Relaxed structures: Ga4TeSeS2

One point defect at a time was put into Ga4TeSeS2: S vacancy (site 1 of 2); Te interstitial. The perfect cell has 32 atoms. Its lattice was held, and the atoms relaxed.

A neutral S vacancy (site 1 of 2) in Ga4TeSeS2 (P3m1), 32-atom cell, relaxed in PBE+D3(BJ) (GPAW):
{"group": "P3m1", "cell": {"a": 7.551, "c": 15.826}, "sites": [["Ga", "1a", 0, 0, 0.6577], ["Ga", "1a", 0, 0, 0.8121], ["Ga", "1c", "2/3", "1/3", 0.1874], ["Ga", "1c", "2/3", "1/3", 0.3423], ["Ga", "3d", 0.0005, 0.5003, 0.6559], ["Ga", "3d", 0.0007, 0.5004, 0.8106], ["Ga", "3d", 0.1576, 0.3153, 0.3421], ["Ga", "3d", 0.1648, 0.3296, 0.1847], ["S", "1c", "2/3", "1/3", 0.5927], ["S", "3d", 0.0022, 0.5011, 0.4024], ["S", "3d", 0.1656, 0.3312, 0.5918], ["Se", "1a", 0, 0, 0.1062], ["Se", "3d", 0.5007, 0.0014, 0.111], ["Te", "1c", "2/3", "1/3", 0.9002], ["Te", "3d", 0.1672, 0.3343, 0.9012]]}

A neutral Te interstitial in Ga4TeSeS2 (P3m1), 32-atom cell, relaxed in PBE+D3(BJ) (GPAW):
33
Lattice="-3.7755 6.5394 0 -3.7755 -6.5394 0 0 0 15.826" pbc="T T T"
Se -6.592 1.621 1.906
Se -4.733 -1.667 1.954
Se -2.815 1.656 1.954
Se -4.649 4.859 2.354
Ga -4.707 0.533 3.117
Ga -2.911 -2.801 3.197
Ga -0.922 0.645 3.197
Ga -2.665 3.714 3.309
Ga -2.871 -2.756 5.625
Ga -4.707 0.533 5.575
Ga -0.941 0.588 5.625
Ga -2.807 3.796 5.71
S -0.972 -1.623 6.554
S -6.578 1.613 6.63
S -4.694 -1.611 6.652
S -2.844 1.593 6.652
S -6.562 -0.625 9.132
S -4.631 2.719 9.132
S -4.724 -3.817 9.15
S -2.756 -0.593 9.355
Ga -4.726 0.544 10.127
Ga -2.78 -2.866 10.157
Ga -0.8 0.563 10.157
Ga -2.801 3.792 10.268
Ga -5.039 0.725 12.519
Ga -2.811 -3.06 12.574
Ga -0.647 0.687 12.574
Ga -2.822 3.804 12.739
Te -2.863 -0.531 13.215
Te -4.714 -3.823 14.21
Te -6.584 -0.556 14.201
Te -4.703 2.703 14.201
Te -2.123 -0.959 15.769
